Relaxed structures: HfSi2

The amount of Zr in HfSi2 was varied, by putting it in place of one Hf atom in cells of 30 and 12 atoms. In each cell the atoms and the lattice relaxed.

Zr substituting for Hf in HfSi2 (Cmcm), 10% Zr, relaxed in PBEsol (Quantum ESPRESSO):
30
Lattice="-3.6565 0 -7.2714 7.3111 0 -3.6348 -1.8283 -7.1987 -3.6357" pbc="T T T"
Si -0.001 -6.405 -11.815
Si 1.827 -3.595 -11.817
Hf -1.828 -5.688 -9.997
Hf 1.828 -5.688 -9.999
Si 0 -3.603 -9.997
Si 3.65 -3.596 -9.998
Si 1.825 -0.792 -9.997
Si -3.66 -6.413 -8.184
Si 0.004 -6.411 -8.182
Si 3.65 -6.411 -8.177
Si -1.828 -3.589 -8.185
Si 1.827 -3.595 -8.18
Hf -3.658 -1.508 -8.182
Hf 0.002 -1.508 -8.179
Hf 3.652 -1.508 -8.18
Zr -1.829 -5.69 -6.362
Hf 1.826 -5.688 -6.361
Hf 5.482 -5.688 -6.363
Si 0.004 -3.596 -6.362
Si 3.654 -3.603 -6.362
Si -1.829 -0.797 -6.362
Si 1.829 -0.792 -6.362
Si 5.478 -0.797 -6.362
Si 0.003 -6.413 -4.54
Si -1.829 -3.589 -4.54
Si 1.827 -3.595 -4.543
Hf 0.001 -1.508 -4.543
Hf 3.655 -1.512 -4.544
Si 0 -3.603 -2.727
Si 1.832 -0.797 -2.726

Zr substituting for Hf in HfSi2 (Cmcm), 25% Zr, relaxed in PBEsol (Quantum ESPRESSO):
12
Lattice="-3.6575 -0.0004 -3.6414 3.6575 0.0004 -3.6414 -1.8296 -7.2098 0" pbc="T T T"
Hf -1.829 -5.697 -6.372
Si -0.005 -3.6 -6.372
Si -3.658 -6.432 -4.551
Si -0.001 -6.431 -4.552
Si -1.829 -3.595 -4.555
Hf 0 -1.509 -4.553
Si 1.829 -3.595 -4.548
Zr -1.83 -5.699 -2.731
Si 0.003 -3.598 -2.731
Si -1.83 -0.798 -2.731
Si 1.83 -0.796 -2.731
Hf 0 -1.509 -0.909
